Relaxed structures from a DFT study of interstitial N in C (Fd-3m)

They can include metastable forms, forms that only their symmetry keeps from distorting, and reference structures, such as a clean host or a free molecule. Many lattices were held, and may come from another functional.

A supercell with the defect (64 C and 1 N atoms, charge -1), relaxed in r2SCAN:
65
Lattice="0 0 7.1222 0 -7.1222 0 7.1222 0 0" pbc="T T T"
C 3.973 -6.705 0.445
C 2.209 -4.896 0.427
C 4.026 -3.122 0.421
C 2.264 -1.311 0.445
C 0.464 -6.726 0.464
C 5.765 -5.137 0.467
C 0.484 -2.908 0.484
C 5.772 -1.302 0.461
C 3.106 -5.783 1.333
C 1.302 -3.98 1.301
C 4.95 -4.03 1.282
C 3.13 -2.236 1.331
C 4.883 -0.444 1.349
C 6.667 -5.877 1.385
C 6.698 -2.151 1.385
C 1.353 -0.456 1.352
C 2.227 -6.672 2.227
C 0.427 -4.896 2.209
C 4.016 -4.899 2.216
C 2.219 -3.122 2.219
C 5.811 -3.122 2.206
C 4.007 -1.348 2.226
C 5.787 -6.705 2.259
C 0.445 -1.311 2.263
C 1.333 -5.783 3.106
C 4.899 -5.783 3.126
C 3.116 -4.009 3.116
C 6.677 -4.01 3.116
C 1.332 -2.236 3.129
C 4.901 -2.236 3.103
C 3.116 -0.45 3.116
C 6.677 -0.446 3.116
C 0.445 -6.705 3.973
C 4.005 -6.672 4.005
C 2.216 -4.899 4.016
C 5.805 -4.896 4.023
C 0.421 -3.122 4.026
C 4.013 -3.122 4.013
C 2.226 -1.348 4.006
C 5.787 -1.311 3.968
C 6.688 -5.878 4.847
C 6.657 -2.151 4.847
C 3.126 -5.783 4.899
C 1.282 -4.03 4.95
C 4.931 -3.98 4.93
C 3.103 -2.236 4.9
C 4.88 -0.456 4.88
C 1.349 -0.444 4.883
C 5.748 -2.908 5.748
C 2.259 -6.705 5.787
C 5.769 -6.726 5.768
C 0.467 -5.137 5.765
C 4.023 -4.896 5.805
C 2.206 -3.122 5.811
C 0.461 -1.302 5.771
C 3.969 -1.311 5.787
C 1.385 -5.878 6.666
C 4.847 -5.877 6.688
N 6.677 -4.664 6.677
C 3.116 -4.01 6.677
C 6.678 -3.393 6.676
C 1.385 -2.151 6.698
C 4.847 -2.151 6.657
C 6.677 -0.452 6.677
C 3.116 -0.446 6.677

A supercell with the defect (216 C and 1 N atoms, charge -1), relaxed in r2SCAN:
217
Lattice="0 0 10.6834 0 -10.6834 0 10.6834 0 0" pbc="T T T"
C 7.531 -10.292 0.446
C 4.007 -10.239 0.444
C 2.204 -8.461 0.424
C 5.791 -8.458 0.444
C 4.003 -6.677 0.445
C 7.593 -6.672 0.417
C 5.787 -4.897 0.443
C 2.266 -4.84 0.447
C 4.021 -3.108 0.446
C 7.554 -3.105 0.449
C 2.241 -1.349 0.45
C 5.774 -1.343 0.445
C 0.461 -10.306 0.461
C 9.327 -8.706 0.467
C 0.482 -6.455 0.485
C 9.336 -4.837 0.457
C 0.451 -3.102 0.451
C 9.342 -1.353 0.451
C 6.675 -9.359 1.333
C 3.105 -9.344 1.331
C 4.897 -7.567 1.334
C 8.517 -7.588 1.276
C 1.297 -7.536 1.298
C 3.12 -5.775 1.334
C 6.69 -5.793 1.329
C 1.348 -3.978 1.349
C 4.901 -4.008 1.338
C 8.451 -3.981 1.343
C 3.127 -2.226 1.341
C 6.667 -2.226 1.34
C 10.238 -2.227 1.346
C 1.345 -0.474 1.346
C 8.445 -0.474 1.348
C 4.894 -0.443 1.338
C 10.227 -9.455 1.385
C 10.259 -5.688 1.386
C 2.224 -10.24 2.224
C 5.784 -10.238 2.228
C 0.424 -8.461 2.205
C 4.001 -8.455 2.222
C 7.584 -8.468 2.209
C 2.214 -6.67 2.214
C 5.794 -6.68 2.22
C 9.376 -6.672 2.201
C 4.011 -4.898 2.228
C 7.571 -4.896 2.222
C 2.235 -3.107 2.235
C 5.786 -3.12 2.228
C 9.345 -3.105 2.24
C 0.45 -1.349 2.241
C 4.009 -1.333 2.228
C 7.559 -1.346 2.234
C 9.347 -10.292 2.263
C 0.447 -4.839 2.266
C 8.461 -9.359 3.118
C 1.331 -9.344 3.106
C 4.894 -9.346 3.115
C 3.109 -7.563 3.109
C 6.688 -7.572 3.105
C 10.239 -7.567 3.106
C 1.333 -5.775 3.121
C 4.901 -5.789 3.115
C 8.465 -5.793 3.103
C 3.12 -4.007 3.12
C 6.677 -4.01 3.116
C 10.242 -3.981 3.141
C 1.34 -2.226 3.128
C 4.897 -2.226 3.118
C 8.453 -2.226 3.126
C 10.236 -0.469 3.139
C 3.117 -0.442 3.118
C 6.674 -0.445 3.119
C 0.444 -10.238 4.006
C 4.007 -10.236 4.006
C 7.566 -10.238 4.009
C 2.222 -8.455 4.001
C 5.79 -8.458 4.003
C 9.349 -8.458 4.003
C 0.445 -6.677 4.003
C 4.005 -6.678 4.005
C 7.573 -6.68 3.999
C 2.228 -4.897 4.011
C 5.788 -4.9 4.006
C 9.35 -4.897 4.006
C 0.445 -3.108 4.021
C 4.008 -3.117 4.008
C 7.566 -3.12 4.007
C 2.228 -1.333 4.009
C 5.786 -1.335 4.008
C 9.348 -1.343 4.019
C 3.115 -9.346 4.895
C 6.678 -9.346 4.899
C 10.238 -9.346 4.897
C 1.333 -7.567 4.898
C 4.896 -7.567 4.897
C 8.46 -7.567 4.896
C 3.115 -5.789 4.901
C 6.678 -5.789 4.893
C 10.238 -5.789 4.897
C 1.337 -4.008 4.901
C 4.896 -4.008 4.897
C 8.456 -4.008 4.893
C 3.118 -2.226 4.897
C 6.675 -2.226 4.896
C 10.238 -2.224 4.897
C 1.337 -0.443 4.894
C 4.897 -0.444 4.897
C 8.455 -0.443 4.9
C 2.228 -10.238 5.784
C 5.787 -10.236 5.787
C 9.349 -10.239 5.787
C 0.444 -8.458 5.791
C 4.003 -8.457 5.79
C 7.571 -8.455 5.792
C 2.22 -6.68 5.795
C 5.789 -6.678 5.789
C 9.348 -6.677 5.79
C 0.443 -4.897 5.788
C 4.006 -4.9 5.788
C 7.565 -4.898 5.783
C 2.228 -3.12 5.786
C 5.785 -3.117 5.785
C 9.348 -3.108 5.773
C 0.445 -1.343 5.774
C 4.008 -1.336 5.786
C 7.565 -1.333 5.785
C 1.332 -9.359 6.675
C 4.899 -9.346 6.678
C 8.462 -9.344 6.688
C 3.105 -7.572 6.689
C 6.684 -7.563 6.685
C 10.237 -7.567 6.688
C 1.328 -5.793 6.691
C 4.892 -5.789 6.679
C 8.46 -5.775 6.673
C 3.116 -4.01 6.678
C 6.673 -4.007 6.674
C 10.234 -3.981 6.653
C 1.34 -2.226 6.668
C 4.896 -2.226 6.676
C 8.452 -2.226 6.666
C 10.24 -0.47 6.654
C 3.119 -0.445 6.674
C 6.676 -0.442 6.676
C 0.446 -10.293 7.53
C 9.346 -4.84 7.528
C 4.009 -10.238 7.566
C 7.569 -10.24 7.569
C 2.209 -8.468 7.584
C 5.792 -8.455 7.571
C 9.369 -8.461 7.589
C 0.417 -6.673 7.593
C 3.999 -6.68 7.573
C 7.579 -6.67 7.58
C 2.222 -4.897 7.571
C 5.782 -4.897 7.565
C 0.448 -3.105 7.554
C 4.007 -3.12 7.566
C 7.558 -3.107 7.559
C 2.235 -1.346 7.559
C 5.785 -1.333 7.565
C 9.344 -1.349 7.553
C 10.25 -9.455 8.408
C 10.217 -5.689 8.409
C 8.444 -3.978 8.445
C 10.238 -2.227 8.448
C 1.348 -0.475 8.446
C 8.447 -0.474 8.448
C 3.118 -9.359 8.461
C 6.688 -9.344 8.463
C 1.277 -7.59 8.516
C 4.896 -7.567 8.46
C 8.495 -7.536 8.496
C 3.102 -5.793 8.465
C 6.673 -5.775 8.46
C 1.342 -3.981 8.451
C 4.892 -4.008 8.456
C 3.126 -2.226 8.454
C 6.666 -2.226 8.453
C 4.899 -0.443 8.456
C 2.264 -10.293 9.347
C 9.333 -10.306 9.332
C 5.787 -10.238 9.349
C 0.468 -8.707 9.326
C 4.003 -8.458 9.349
C 5.79 -6.677 9.348
C 9.309 -6.455 9.311
C 0.457 -4.838 9.337
C 7.527 -4.839 9.346
C 2.239 -3.105 9.345
C 5.772 -3.108 9.348
C 9.342 -3.102 9.343
C 0.451 -1.353 9.342
C 4.019 -1.343 9.348
C 7.553 -1.349 9.344
C 7.589 -8.461 9.369
C 2.2 -6.673 9.376
C 4.006 -4.897 9.351
C 1.386 -9.455 10.227
C 8.408 -9.455 10.25
C 4.897 -9.346 10.239
N 10.24 -8.224 10.237
C 3.105 -7.567 10.24
C 6.688 -7.567 10.237
C 10.236 -6.949 10.241
C 4.896 -5.789 10.239
C 8.408 -5.688 10.218
C 3.14 -3.981 10.243
C 6.652 -3.981 10.235
C 10.238 -3.971 10.239
C 1.346 -2.227 10.239
C 4.897 -2.224 10.239
C 8.447 -2.227 10.238
C 3.139 -0.47 10.236
C 6.654 -0.469 10.241
C 10.238 -0.484 10.239
C 1.384 -5.689 10.26

A supercell with the defect (64 C and 1 N atoms, charge -1), relaxed in HSE06 with r2SCAN's correction to the forces for the k-mesh:
65
Lattice="0 0 7.0868 0 -7.0868 0 7.0868 0 0" pbc="T T T"
C 3.953 -6.67 0.444
C 2.199 -4.87 0.425
C 4.007 -3.105 0.419
C 2.254 -1.303 0.444
C 0.462 -6.69 0.462
C 5.735 -5.108 0.467
C 0.487 -2.892 0.485
C 5.744 -1.295 0.458
C 3.09 -5.751 1.328
C 1.294 -3.956 1.297
C 4.924 -4.009 1.278
C 3.113 -2.222 1.327
C 1.345 -0.451 1.348
C 4.858 -0.438 1.344
C 6.634 -5.845 1.38
C 6.663 -2.137 1.381
C 5.758 -6.67 2.249
C 2.217 -6.637 2.217
C 0.426 -4.87 2.198
C 3.997 -4.872 2.205
C 2.209 -3.105 2.209
C 5.783 -3.105 2.195
C 3.987 -1.34 2.215
C 0.444 -1.303 2.253
C 1.325 -5.751 3.093
C 4.874 -5.751 3.112
C 3.1 -3.985 3.102
C 6.643 -3.987 3.102
C 1.324 -2.222 3.116
C 4.875 -2.222 3.089
C 3.1 -0.444 3.102
C 6.644 -0.44 3.102
C 5.758 -1.302 3.948
C 0.444 -6.67 3.953
C 3.985 -6.637 3.985
C 2.205 -4.872 3.997
C 5.777 -4.87 4.003
C 0.42 -3.105 4.006
C 3.993 -3.105 3.993
C 2.216 -1.34 3.986
C 6.652 -5.845 4.824
C 6.624 -2.137 4.824
C 3.109 -5.751 4.877
C 1.275 -4.008 4.927
C 4.905 -3.956 4.908
C 3.086 -2.222 4.878
C 4.854 -0.451 4.856
C 1.342 -0.438 4.86
C 5.74 -6.69 5.74
C 0.466 -5.108 5.736
C 5.716 -2.891 5.715
C 0.459 -1.295 5.743
C 2.249 -6.67 5.758
C 4.004 -4.87 5.776
C 2.196 -3.105 5.782
C 3.949 -1.303 5.757
C 1.377 -5.845 6.637
N 6.643 -4.639 6.645
C 3.1 -3.987 6.646
C 6.645 -3.37 6.644
C 4.821 -2.137 6.626
C 3.1 -0.44 6.645
C 6.643 -0.446 6.646
C 4.821 -5.845 6.654
C 1.378 -2.137 6.665

A supercell with the defect (64 C and 1 N atoms, charge -1), relaxed in PBEsol with r2SCAN's correction to the forces for the k-mesh:
65
Lattice="0 0 7.1099 0 -7.1099 0 7.1099 0 0" pbc="T T T"
C 3.966 -6.692 0.446
C 2.206 -4.886 0.427
C 4.02 -3.115 0.421
C 2.261 -1.307 0.446
C 0.464 -6.713 0.463
C 5.753 -5.124 0.469
C 0.49 -2.901 0.489
C 5.762 -1.299 0.46
C 3.1 -5.769 1.333
C 1.299 -3.97 1.302
C 4.942 -4.019 1.28
C 3.123 -2.229 1.331
C 4.873 -0.44 1.349
C 6.656 -5.864 1.385
C 6.683 -2.144 1.385
C 1.35 -0.453 1.353
C 2.224 -6.659 2.224
C 0.428 -4.885 2.206
C 4.01 -4.889 2.212
C 2.216 -3.115 2.216
C 5.801 -3.115 2.202
C 4 -1.345 2.222
C 5.777 -6.692 2.256
C 0.447 -1.307 2.261
C 1.33 -5.769 3.103
C 4.89 -5.769 3.122
C 3.11 -3.999 3.112
C 6.665 -4 3.112
C 1.328 -2.229 3.126
C 4.891 -2.229 3.099
C 3.11 -0.446 3.112
C 6.665 -0.442 3.112
C 0.446 -6.692 3.965
C 3.998 -6.659 3.998
C 2.213 -4.889 4.009
C 5.795 -4.886 4.016
C 0.421 -3.115 4.019
C 4.006 -3.115 4.006
C 2.223 -1.345 3.999
C 5.776 -1.307 3.961
C 6.673 -5.864 4.839
C 6.646 -2.144 4.839
C 3.119 -5.769 4.892
C 1.277 -4.019 4.945
C 4.92 -3.97 4.923
C 3.096 -2.229 4.894
C 4.87 -0.453 4.872
C 1.346 -0.44 4.876
C 5.733 -2.901 5.732
C 2.257 -6.692 5.776
C 5.759 -6.713 5.759
C 0.469 -5.125 5.753
C 4.017 -4.885 5.795
C 2.203 -3.115 5.801
C 0.46 -1.299 5.762
C 3.962 -1.307 5.776
C 4.837 -2.144 6.649
C 1.383 -5.864 6.659
C 4.837 -5.864 6.676
N 6.666 -4.655 6.666
C 3.11 -4 6.667
C 6.666 -3.379 6.666
C 1.383 -2.144 6.686
C 3.11 -0.442 6.667
C 6.665 -0.447 6.667
